PdNiGa (P4/nmm)

This crystal was modelled from PdNiGe (P4/nmm) by replacing Ge by Ga.

We optimised the atoms and lattice with plane-wave r2SCAN, keeping the symmetry. For comparison we relaxed it with the hybrid HSE06.

Computing times, on virtual CPUs of a shared Intel Xeon server
Method | k-points | One run
r2SCAN | 10×10×6 | 77 s on 1 CPU
r2SCAN+rVV10 | 10×10×6 | 52 s on 1 CPU
HSE06 | 8×8×5 | 61 s on 4 CPUs
One run is the wall time to compute the 6-atom cell from scratch, at fixed geometry with those k-points, plus any analysis of its bands, orbitals and charges, which differs between methods.

The properties listed below are for a state with no moment on Ni. The plasma energy is the unscreened one, from the bands' slopes on the Fermi surface, which was sampled on a fine grid of its own, and not on the k-mesh. It is not the plasmon's energy, which is shifted by transitions between bands. Among metals that have been measured, Drude fits to optical data mostly come within 10% of such values for simple and noble metals. They are up to about 40% lower for transition metals and their compounds, and lower still for strongly correlated ones. The mean over directions is a root mean square. The resistivity is only the part that phonons cause in a perfect, ordered crystal, by the Boltzmann equation with harmonic phonons and no thermal expansion. In tests, half of 74 compounds measured 1.1 to 2 times r2SCAN's value, or 1.2 to 2.1 times PBEsol's, in part from their defects. A quarter measured more, carbides often several times as much, and a few about a third less than was computed. The mean over directions is the inverse of the mean conductivity, and is near a polycrystal's value. HSE06 tends to make a metal's bands too wide and its moments too large, so a GGA is often nearer to measurement.

Property | r2SCAN | HSE06
Formation energy (eV/atom) | −0.448 | −0.550
Volume per atom (Å³) | 13.36 | 13.41
Resistivity from phonons at 300 K (mean over directions), in μΩ cm | 10.2 | n/a
Drude plasma energy (mean over directions), in eV | 5.31 | n/a

It has no band gap in r2SCAN. It has none in HSE06 either.

At 0 K, r2SCAN finds no imaginary vibration in a supercell of 192 atoms.

The crystal is tetragonal (P4/nmm). Its primitive cell in JSON:
{"lattice_angstrom": [[3.5361, 0.0, 0.0], [0.0, 3.5361, 0.0], [0.0, 0.0, 6.4123]], "species": ["Ni", "Ni", "Ga", "Ga", "Pd", "Pd"], "fractional": [[0.0, 0.0, 0.0], [0.5, 0.5, 0.0], [0.5, 0.0, 0.747], [0.0, 0.5, 0.253], [0.5, 0.0, 0.3556], [0.0, 0.5, 0.6444]]}